Relaxed structures: MgCd2ZnS4

In MgCd2ZnS4, every S atom was replaced by O, Se or Te. Each began in the structure of MgCd2ZnS4, and the atoms and the lattice relaxed within its symmetry.

MgCd2ZnS4 (R3m), relaxed in GAM (VASP):
{"group": "R3m", "cell": {"a": 4.092, "c": 40.301}, "sites": [["Cd", "3a", 0, 0, 0.7533], ["Cd", "3a", 0, 0, 0.9984], ["Mg", "3a", 0, 0, 0.2469], ["S", "3a", 0, 0, 0.0625], ["S", "3a", 0, 0, 0.3076], ["S", "3a", 0, 0, 0.5613], ["S", "3a", 0, 0, 0.8177], ["Zn", "3a", 0, 0, 0.5024]]}

MgCd2ZnO4 (R3m), relaxed in HSE06 (our DFT code):
{"group": "R3m", "cell": {"a": 3.384, "c": 33.921}, "sites": [["Cd", "3a", 0, 0, 0.7551], ["Cd", "3a", 0, 0, 0.9972], ["Mg", "3a", 0, 0, 0.2462], ["O", "3a", 0, 0, 0.0614], ["O", "3a", 0, 0, 0.3035], ["O", "3a", 0, 0, 0.5622], ["O", "3a", 0, 0, 0.8198], ["Zn", "3a", 0, 0, 0.5045]]}

MgCd2ZnO4 (R3m), relaxed in PBEsol (our DFT code):
{"group": "R3m", "cell": {"a": 3.366, "c": 33.924}, "sites": [["Cd", "3a", 0, 0, 0.7556], ["Cd", "3a", 0, 0, 0.9976], ["Mg", "3a", 0, 0, 0.2458], ["O", "3a", 0, 0, 0.0614], ["O", "3a", 0, 0, 0.3033], ["O", "3a", 0, 0, 0.5619], ["O", "3a", 0, 0, 0.8201], ["Zn", "3a", 0, 0, 0.5044]]}

MgCd2ZnSe4 (R3m), relaxed in HSE06 (our DFT code):
{"group": "R3m", "cell": {"a": 4.228, "c": 41.638}, "sites": [["Cd", "3a", 0, 0, 0.0007], ["Cd", "3a", 0, 0, 0.2469], ["Mg", "3a", 0, 0, 0.7529], ["Se", "3a", 0, 0, 0.1831], ["Se", "3a", 0, 0, 0.4394], ["Se", "3a", 0, 0, 0.6911], ["Se", "3a", 0, 0, 0.9372], ["Zn", "3a", 0, 0, 0.4988]]}

MgCd2ZnSe4 (R3m), relaxed in PBEsol (our DFT code):
{"group": "R3m", "cell": {"a": 4.188, "c": 41.316}, "sites": [["Cd", "3a", 0, 0, 0.7533], ["Cd", "3a", 0, 0, 0.9996], ["Mg", "3a", 0, 0, 0.2471], ["Se", "3a", 0, 0, 0.063], ["Se", "3a", 0, 0, 0.3092], ["Se", "3a", 0, 0, 0.56], ["Se", "3a", 0, 0, 0.8169], ["Zn", "3a", 0, 0, 0.5009]]}

MgCd2ZnSe4 (R3m), relaxed in r2SCAN (our DFT code):
{"group": "R3m", "cell": {"a": 4.213, "c": 41.596}, "sites": [["Cd", "3a", 0, 0, 0.7534], ["Cd", "3a", 0, 0, 0.9994], ["Mg", "3a", 0, 0, 0.247], ["Se", "3a", 0, 0, 0.0628], ["Se", "3a", 0, 0, 0.3087], ["Se", "3a", 0, 0, 0.5603], ["Se", "3a", 0, 0, 0.8171], ["Zn", "3a", 0, 0, 0.5013]]}

MgCd2ZnTe4 (R3m), relaxed in PBEsol (our DFT code):
{"group": "R3m", "cell": {"a": 4.498, "c": 44.349}, "sites": [["Cd", "3a", 0, 0, 0.2473], ["Cd", "3a", 0, 0, 0.9998], ["Mg", "3a", 0, 0, 0.7522], ["Te", "3a", 0, 0, 0.184], ["Te", "3a", 0, 0, 0.4405], ["Te", "3a", 0, 0, 0.6894], ["Te", "3a", 0, 0, 0.9368], ["Zn", "3a", 0, 0, 0.5]]}

MgCd2ZnTe4 (R3m), relaxed in GAM (VASP):
{"group": "R3m", "cell": {"a": 4.67, "c": 45.822}, "sites": [["Cd", "3a", 0, 0, 0.7524], ["Cd", "3a", 0, 0, 0.9994], ["Mg", "3a", 0, 0, 0.2475], ["Te", "3a", 0, 0, 0.0629], ["Te", "3a", 0, 0, 0.3096], ["Te", "3a", 0, 0, 0.5609], ["Te", "3a", 0, 0, 0.8162], ["Zn", "3a", 0, 0, 0.5012]]}

MgCd2ZnSe4 (R3m), held on the lattice of MgCd2ZnS4, relaxed in HSE06 (our DFT code):
{"group": "R3m", "cell": {"a": 4.036, "c": 39.781}, "sites": [["Cd", "3a", 0, 0, 0.754], ["Cd", "3a", 0, 0, 0.9993], ["Mg", "3a", 0, 0, 0.2466], ["Se", "3a", 0, 0, 0.0627], ["Se", "3a", 0, 0, 0.3081], ["Se", "3a", 0, 0, 0.5607], ["Se", "3a", 0, 0, 0.8177], ["Zn", "3a", 0, 0, 0.5009]]}

MgCd2ZnSe4 (R3m), held on the lattice of MgCd2ZnS4, relaxed in PBEsol (our DFT code):
{"group": "R3m", "cell": {"a": 3.997, "c": 39.47}, "sites": [["Cd", "3a", 0, 0, 0.7542], ["Cd", "3a", 0, 0, 0.9996], ["Mg", "3a", 0, 0, 0.2466], ["Se", "3a", 0, 0, 0.0628], ["Se", "3a", 0, 0, 0.3082], ["Se", "3a", 0, 0, 0.5601], ["Se", "3a", 0, 0, 0.8178], ["Zn", "3a", 0, 0, 0.5005]]}

MgCd2ZnSe4 (R3m), held on the lattice of MgCd2ZnS4, relaxed in r2SCAN (our DFT code):
{"group": "R3m", "cell": {"a": 4.022, "c": 39.772}, "sites": [["Cd", "3a", 0, 0, 0.7543], ["Cd", "3a", 0, 0, 0.9994], ["Mg", "3a", 0, 0, 0.2465], ["Se", "3a", 0, 0, 0.0627], ["Se", "3a", 0, 0, 0.3078], ["Se", "3a", 0, 0, 0.5604], ["Se", "3a", 0, 0, 0.8179], ["Zn", "3a", 0, 0, 0.5009]]}
